Relaxed structures: SiC

A uniaxial stress strained SiC along [1-100]. Positive strain is tensile. The atoms and the rest of the lattice relaxed, so that the only stress is the imposed one.

SiC (P-6m2), -2% uniaxial strain along [1-100], relaxed in r2SCAN+rVV10 (VASP):
{"group": "Amm2", "cell": {"a": 6.827, "b": 3.1, "c": 5.226}, "sites": [["C", "2a", 0, 0, 0.343], ["C", "2b", 0.5, 0, 0.9935], ["Si", "2a", 0, 0, 0.0066], ["Si", "2b", 0.5, 0, 0.6569]]}

SiC (P-6m2), -2% uniaxial strain along [1-100], relaxed in rev-vdW-DF2 (VASP):
{"group": "Amm2", "cell": {"a": 6.646, "b": 3.119, "c": 5.257}, "sites": [["C", "2a", 0, 0, 0.3439], ["C", "2b", 0.5, 0, 0.9927], ["Si", "2a", 0, 0, 0.0074], ["Si", "2b", 0.5, 0, 0.656]]}

SiC (P-6m2), -1% uniaxial strain along [1-100], relaxed in r2SCAN+rVV10 (VASP):
{"group": "Amm2", "cell": {"a": 6.83, "b": 3.089, "c": 5.279}, "sites": [["C", "2a", 0, 0, 0.3379], ["C", "2b", 0.5, 0, 0.997], ["Si", "2a", 0, 0, 0.003], ["Si", "2b", 0.5, 0, 0.6621]]}

SiC (P-6m2), -1% uniaxial strain along [1-100], relaxed in rev-vdW-DF2 (VASP):
{"group": "Amm2", "cell": {"a": 6.648, "b": 3.108, "c": 5.311}, "sites": [["C", "2a", 0, 0, 0.3381], ["C", "2b", 0.5, 0, 0.9968], ["Si", "2a", 0, 0, 0.0032], ["Si", "2b", 0.5, 0, 0.6619]]}

SiC (P-6m2), +1% uniaxial strain along [1-100], relaxed in r2SCAN+rVV10 (VASP):
{"group": "Amm2", "cell": {"a": 6.822, "b": 3.069, "c": 5.386}, "sites": [["C", "2a", 0, 0, 0.6706], ["C", "2b", 0.5, 0, 0.9974], ["Si", "2a", 0, 0, 0.0026], ["Si", "2b", 0.5, 0, 0.3293]]}

SiC (P-6m2), +1% uniaxial strain along [1-100], relaxed in rev-vdW-DF2 (VASP):
{"group": "Amm2", "cell": {"a": 6.639, "b": 3.087, "c": 5.418}, "sites": [["C", "2a", 0, 0, 0.6707], ["C", "2b", 0.5, 0, 0.9974], ["Si", "2a", 0, 0, 0.0027], ["Si", "2b", 0.5, 0, 0.3293]]}

SiC (P-6m2), +2% uniaxial strain along [1-100], relaxed in r2SCAN+rVV10 (VASP):
{"group": "Amm2", "cell": {"a": 6.815, "b": 3.061, "c": 5.439}, "sites": [["C", "2a", 0, 0, 0.674], ["C", "2b", 0.5, 0, 0.9952], ["Si", "2a", 0, 0, 0.0049], ["Si", "2b", 0.5, 0, 0.3259]]}

SiC (P-6m2), +2% uniaxial strain along [1-100], relaxed in rev-vdW-DF2 (VASP):
{"group": "Amm2", "cell": {"a": 6.629, "b": 3.078, "c": 5.472}, "sites": [["C", "2a", 0, 0, 0.6746], ["C", "2b", 0.5, 0, 0.9947], ["Si", "2a", 0, 0, 0.0054], ["Si", "2b", 0.5, 0, 0.3253]]}

SiC (P-6m2), +2% uniaxial strain along [1-100], relaxed in LDA (Quantum ESPRESSO):
{"group": "Amm2", "cell": {"a": 6.39, "b": 3.05, "c": 5.424}, "sites": [["C", "2a", 0, 0, 0.675], ["C", "2b", 0.5, 0, 0.9945], ["Si", "2a", 0, 0, 0.0056], ["Si", "2b", 0.5, 0, 0.3249]]}

SiC (P-6m2), +2% uniaxial strain along [1-100], other dimensions held, relaxed in r2SCAN+rVV10 (VASP):
{"group": "Amm2", "cell": {"a": 6.828, "b": 3.079, "c": 5.439}, "sites": [["C", "2a", 0, 0, 0.6725], ["C", "2b", 0.5, 0, 0.9961], ["Si", "2a", 0, 0, 0.0039], ["Si", "2b", 0.5, 0, 0.3274]]}

SiC (P-6m2), +2% uniaxial strain along [1-100], other dimensions held, relaxed in rev-vdW-DF2 (VASP):
{"group": "Amm2", "cell": {"a": 6.645, "b": 3.097, "c": 5.472}, "sites": [["C", "2a", 0, 0, 0.6729], ["C", "2b", 0.5, 0, 0.9957], ["Si", "2a", 0, 0, 0.0044], ["Si", "2b", 0.5, 0, 0.327]]}
